Computed properties of HfPt2S3Se3 (Cm)

The starting structure is that of PtS2 (P-3m1), with 1/2 of the S replaced by Se and 1/3 of the Pt replaced by Hf in one ordered arrangement.

How was it computed?
VASP relaxed the cell in HSE06+D3, with PBE PAW potentials (S, Se, Hf_pv, Pt), a 450 eV cutoff, Gaussian smearing of 0.02 eV, 25% exact exchange screened at 0.2 1/Å, Pulay mixing, and energies, forces and stresses corrected to twice the k-points along each axis by r2SCAN's change. A copy was also relaxed with r2SCAN+D3(BJ) (our DFT code).

Computing times, on virtual CPUs of a shared AMD EPYC server
Method | k-points | One run
HSE06+D3 (VASP) | 4×3×4 | not given
r2SCAN+D3(BJ) (our DFT code) | 6×4×6 | 1.7 min on 1 CPU
r2SCAN+rVV10 (VASP) | 6×4×6 | not given
SCAN+rVV10 (VASP) | 6×4×6 | not given
HSE03 (VASP) | 4×2×4 | not given
One run is the wall time to compute the 9-atom cell from scratch, at fixed geometry with those k-points, plus any analysis of its bands, orbitals and charges, which differs between methods. Semilocal runs correct the energies, forces and stresses of HSE06+D3 (VASP) for a coarse k-mesh, and a single run's time leaves them out.

Spin-orbit coupling is left out of the properties listed below, though the crystal holds Pt. The formation energy's elemental references include the S8 molecule. HSE06+D3 (VASP): In tests on layered crystals, this functional mostly had a layer's own lattice within 1%, but put the layers 2 to 3% too far apart. The HSE06+D3 k-mesh is coarse, which can put its gap about 0.05 eV off.

Where are the atoms?
data_HfPt2S3Se3
_symmetry_space_group_name_H-M 'Cm'
_symmetry_Int_Tables_number 8
_cell_length_a 18.144
_cell_length_b 3.623
_cell_length_c 5.91
_cell_angle_alpha 90
_cell_angle_beta 91.69
_cell_angle_gamma 90
loop_
_atom_site_label
_atom_site_fract_x
_atom_site_fract_y
_atom_site_fract_z
S1 0.4494 0 0.7916
S2 0.2138 0 0.23
S3 0.5598 0 0.2026
Se1 0.8929 0 0.2757
Se2 0.7765 0 0.7228
Se3 0.1096 0 0.7684
Hf1 0.3288 0 0.0079
Pt1 0.0006 0 0.0077
Pt2 0.6686 0 0.9933

What is known of its stability?
At 0 K, rVV10 in our DFT code finds a vibration that is very soft or unstable.

What does the calculation predict?
Property | Method and value
Band gap (eV) | HSE06+D3 gives 1.42, r2SCAN+D3(BJ) gives 0.87
Formation energy (eV/atom) | r2SCAN+D3(BJ) gives −0.830
Volume per atom (Å³) | HSE06+D3 gives 21.58, r2SCAN+D3(BJ) gives 21.46

In HSE06+D3 the gap is indirect.